Relaxed structures: Li3LaPSb

Films of Li3LaPSb with (11-20) faces were cut to different thicknesses. Each has the bulk's composition, and bare surfaces. Indices refer to the conventional cell of the ordered crystal (P3m1). The in-plane lattice was held at the bulk's, and all atoms relaxed.

The (11-20) surface of Li3LaPSb (P3m1), 8.9 Å film, relaxed in PBE (GPAW):
24
Lattice="7.1946 0 0 0 7.7036 0 0 0 19.6622" pbc="T T F"
Li 2.789 1.088 6.243
Sb 1.875 6.204 6.297
Li 4.634 6.702 6.416
La 7.01 3.774 6.74
P 5.23 1.466 6.822
Li 3.65 3.789 6.826
La 7.061 7.665 8.536
Li 3.518 0.1 8.577
P 5.337 5.159 8.583
Sb 1.873 2.511 8.67
Li 2.669 5.156 8.716
Li 4.717 2.606 8.955
Li 4.717 6.458 10.707
Li 2.669 1.304 10.947
Sb 1.873 6.363 10.993
P 5.337 1.308 11.079
La 7.061 3.813 11.126
Li 3.518 3.952 11.085
P 5.23 5.318 12.84
Li 3.65 7.641 12.836
La 7.01 7.626 12.922
Li 4.634 2.85 13.246
Sb 1.875 2.352 13.366
Li 2.789 4.94 13.419
